Relaxed structures: Cd2AlPN4

In Cd2AlPN4, a fraction x of the P atoms was replaced by As. Every composition used one cell of 16 atoms with 2 of these sites, and the atoms and the lattice relaxed.

Cd2AlPN4 (Pmn21), relaxed in LDA (VASP):
{"group": "Pmn2_1", "cell": {"a": 6.082, "b": 5.851, "c": 5.284}, "sites": [["Al", "2a", 0, 0.6411, 0.5038], ["Cd", "4b", 0.247, 0.8326, 0.005], ["N", "2a", 0, 0.3766, 0.3122], ["N", "2a", 0, 0.5861, 0.8526], ["N", "4b", 0.2308, 0.2019, 0.9254], ["P", "2a", 0, 0.3419, 0.0053]]}

Cd2AlPN4 (Pmn21), relaxed in mBEEF (VASP):
{"group": "Pmn2_1", "cell": {"a": 6.126, "b": 5.94, "c": 5.313}, "sites": [["Al", "2a", 0, 0.6381, 0.5041], ["Cd", "4b", 0.2472, 0.832, 0.0029], ["N", "2a", 0, 0.3807, 0.3094], ["N", "2a", 0, 0.5817, 0.8509], ["N", "4b", 0.2299, 0.2051, 0.9294], ["P", "2a", 0, 0.3437, 0.0057]]}

Cd4Al2AsPN8 (Pm), relaxed in PBEsol (our DFT code):
{"group": "Pm", "cell": {"a": 5.361, "b": 6.219, "c": 5.945, "beta": 90.03}, "sites": [["Al", "1a", 0.4953, 0, 0.3526], ["Al", "1b", 0.9983, 0.5, 0.6394], ["As", "1a", 0.9929, 0, 0.6573], ["Cd", "2c", 0.4975, 0.2598, 0.8346], ["Cd", "2c", 0.9943, 0.2543, 0.1689], ["N", "1a", 0.1481, 0, 0.3913], ["N", "1a", 0.6612, 0, 0.628], ["N", "1b", 0.1923, 0.5, 0.3793], ["N", "1b", 0.6518, 0.5, 0.5839], ["N", "2c", 0.0791, 0.2457, 0.8056], ["N", "2c", 0.576, 0.2716, 0.2034], ["P", "1b", 0.4971, 0.5, 0.3433]]}

Cd4Al2AsPN8 (Pm), relaxed in LDA (VASP):
{"group": "Pm", "cell": {"a": 5.335, "b": 6.184, "c": 5.906, "beta": 90.04}, "sites": [["Al", "1a", 0.4952, 0, 0.3517], ["Al", "1b", 0.9983, 0.5, 0.6397], ["As", "1a", 0.9929, 0, 0.6571], ["Cd", "2c", 0.4971, 0.2601, 0.8353], ["Cd", "2c", 0.9937, 0.2548, 0.1684], ["N", "1a", 0.1485, 0, 0.3898], ["N", "1a", 0.6601, 0, 0.6279], ["N", "1b", 0.1925, 0.5, 0.3795], ["N", "1b", 0.6521, 0.5, 0.5843], ["N", "2c", 0.0798, 0.2465, 0.8057], ["N", "2c", 0.5763, 0.2716, 0.2038], ["P", "1b", 0.4971, 0.5, 0.3435]]}

Cd4Al2AsPN8 (Pm), relaxed in mBEEF (VASP):
{"group": "Pm", "cell": {"a": 5.369, "b": 6.232, "c": 6.0, "beta": 90.08}, "sites": [["Al", "1a", 0.494, 0, 0.3554], ["Al", "1b", 0.9985, 0.5, 0.6367], ["As", "1a", 0.9924, 0, 0.6555], ["Cd", "2c", 0.5, 0.2603, 0.835], ["Cd", "2c", 0.9953, 0.2541, 0.1684], ["N", "1a", 0.1493, 0, 0.3938], ["N", "1a", 0.6621, 0, 0.6249], ["N", "1b", 0.1954, 0.5, 0.3832], ["N", "1b", 0.6542, 0.5, 0.5796], ["N", "2c", 0.0761, 0.246, 0.8024], ["N", "2c", 0.5725, 0.2724, 0.207], ["P", "1b", 0.4968, 0.5, 0.3453]]}

Cd2AlAsN4 (Pmn21), relaxed in PBEsol (our DFT code):
{"group": "Pmn2_1", "cell": {"a": 6.311, "b": 5.997, "c": 5.42}, "sites": [["Al", "2a", 0, 0.6466, 0.5029], ["As", "2a", 0, 0.3442, 0.0052], ["Cd", "4b", 0.2474, 0.8336, 0.004], ["N", "2a", 0, 0.3751, 0.3341], ["N", "2a", 0, 0.6064, 0.8471], ["N", "4b", 0.2434, 0.1957, 0.9188]]}

Cd2AlAsN4 (Pmn21), relaxed in LDA (VASP):
{"group": "Pmn2_1", "cell": {"a": 6.278, "b": 5.958, "c": 5.396}, "sites": [["Al", "2a", 0, 0.6475, 0.5029], ["As", "2a", 0, 0.3444, 0.0051], ["Cd", "4b", 0.2475, 0.8341, 0.0046], ["N", "2a", 0, 0.3753, 0.335], ["N", "2a", 0, 0.6078, 0.8464], ["N", "4b", 0.2441, 0.1957, 0.9181]]}
